Relaxed structures: TiGeO4

In TiGeO4, a fraction x of the Ti atoms was replaced by Hf. Every composition used one cell of 12 atoms with 2 of these sites, and the atoms and the lattice relaxed.

HfTiGe2O8 (Immm), relaxed in PBE (VASP):
{"group": "Immm", "cell": {"a": 5.986, "b": 6.521, "c": 6.623}, "sites": [["Ge", "4f", 0.2483, 0, 0.5], ["Hf", "2a", 0, 0, 0], ["O", "4i", 0, 0, 0.3138], ["O", "4j", 0, 0.5, 0.1875], ["O", "8n", 0.2372, 0.2972, 0.5], ["Ti", "2b", 0, 0.5, 0.5]]}
